Relaxed structures: HfSiS

One point defect at a time was put into HfSiS: S vacancy; Hf vacancy; Si interstitial. The perfect cell has 24 atoms. Its lattice was held, and the atoms relaxed.

HfSiS (P4/nmm), relaxed in r2SCAN (VASP):
{"group": "P4/nmm", "origin": 2, "cell": {"a": 3.518, "c": 8.026}, "sites": [["Hf", "2c", 0.25, 0.25, 0.2675], ["S", "2c", 0.25, 0.25, 0.6222], ["Si", "2a", 0.25, 0.75, 0]]}

HfSiS (P4/nmm), relaxed in PBEsol (Quantum ESPRESSO):
{"group": "P4/nmm", "origin": 2, "cell": {"a": 3.504, "c": 7.967}, "sites": [["Hf", "2c", 0.25, 0.25, 0.2699], ["S", "2c", 0.25, 0.25, 0.62], ["Si", "2a", 0.25, 0.75, 0]]}

A neutral S vacancy in HfSiS (P4/nmm), 24-atom cell, relaxed in r2SCAN (VASP):
{"group": "I4mm", "cell": {"a": 7.035, "c": 16.052}, "sites": [["Hf", "2a", 0, 0, 0.1337], ["Hf", "2a", 0, 0, 0.6337], ["Hf", "4b", 0, 0.5, 0.1345], ["Hf", "8c", 0.2476, 0.2476, 0.8656], ["S", "2a", 0, 0, 0.8093], ["S", "4b", 0, 0.5, 0.3113], ["S", "8c", 0.2455, 0.2455, 0.1917], ["Si", "8d", 0, 0.2486, 0.4985], ["Si", "8d", 0, 0.2506, 0.9997]]}

A neutral S vacancy in HfSiS (P4/nmm), 24-atom cell, relaxed in PBEsol (Quantum ESPRESSO):
{"group": "I4mm", "cell": {"a": 7.009, "c": 15.935}, "sites": [["Hf", "2a", 0, 0, 0.1358], ["Hf", "2a", 0, 0, 0.6348], ["Hf", "4b", 0, 0.5, 0.1355], ["Hf", "8c", 0.2478, 0.2478, 0.8642], ["S", "2a", 0, 0, 0.8086], ["S", "4b", 0, 0.5, 0.3101], ["S", "8c", 0.2464, 0.2464, 0.1925], ["Si", "8d", 0, 0.2487, 0.4985], ["Si", "8d", 0, 0.2504, 0.9998]]}

A neutral Hf vacancy in HfSiS (P4/nmm), 24-atom cell, relaxed in r2SCAN (VASP):
{"group": "I4mm", "cell": {"a": 7.035, "c": 16.052}, "sites": [["Hf", "2a", 0, 0, 0.1088], ["Hf", "4b", 0, 0.5, 0.1121], ["Hf", "8c", 0.25, 0.25, 0.8879], ["S", "2a", 0, 0, 0.4362], ["S", "2a", 0, 0, 0.9396], ["S", "4b", 0, 0.5, 0.4415], ["S", "8c", 0.2482, 0.2482, 0.0609], ["Si", "8d", 0, 0.2458, 0.7505], ["Si", "8d", 0, 0.2489, 0.249]]}

A neutral Hf vacancy in HfSiS (P4/nmm), 24-atom cell, relaxed in PBEsol (Quantum ESPRESSO):
{"group": "I4mm", "cell": {"a": 7.009, "c": 15.935}, "sites": [["Hf", "2a", 0, 0, 0.1087], ["Hf", "4b", 0, 0.5, 0.1113], ["Hf", "8c", 0.25, 0.25, 0.3886], ["S", "2a", 0, 0, 0.438], ["S", "2a", 0, 0, 0.9405], ["S", "4b", 0, 0.5, 0.4422], ["S", "8c", 0.2496, 0.2496, 0.0606], ["Si", "8d", 0, 0.2462, 0.7494], ["Si", "8d", 0, 0.2494, 0.249]]}

A neutral Si interstitial in HfSiS (P4/nmm), 24-atom cell, relaxed in r2SCAN (VASP):
{"group": "I4mm", "cell": {"a": 7.035, "c": 16.052}, "sites": [["Hf", "2a", 0, 0, 0.1297], ["Hf", "2a", 0, 0, 0.6249], ["Hf", "4b", 0, 0.5, 0.1388], ["Hf", "8c", 0.2472, 0.2472, 0.8662], ["S", "2a", 0, 0, 0.2935], ["S", "2a", 0, 0, 0.8072], ["S", "4b", 0, 0.5, 0.3129], ["S", "8c", 0.2484, 0.2484, 0.69], ["Si", "2a", 0, 0, 0.4343], ["Si", "8d", 0, 0.2468, 0.9989], ["Si", "8d", 0, 0.2781, 0.5057]]}

A neutral Si interstitial in HfSiS (P4/nmm), 24-atom cell, relaxed in PBEsol (Quantum ESPRESSO):
{"group": "I4mm", "cell": {"a": 7.009, "c": 15.935}, "sites": [["Hf", "2a", 0, 0, 0.1299], ["Hf", "2a", 0, 0, 0.6277], ["Hf", "4b", 0, 0.5, 0.1405], ["Hf", "8c", 0.2482, 0.2482, 0.865], ["S", "2a", 0, 0, 0.2909], ["S", "2a", 0, 0, 0.8046], ["S", "4b", 0, 0.5, 0.3125], ["S", "8c", 0.2487, 0.2487, 0.6911], ["Si", "2a", 0, 0, 0.4328], ["Si", "8d", 0, 0.2463, 0.9988], ["Si", "8d", 0, 0.2778, 0.5063]]}
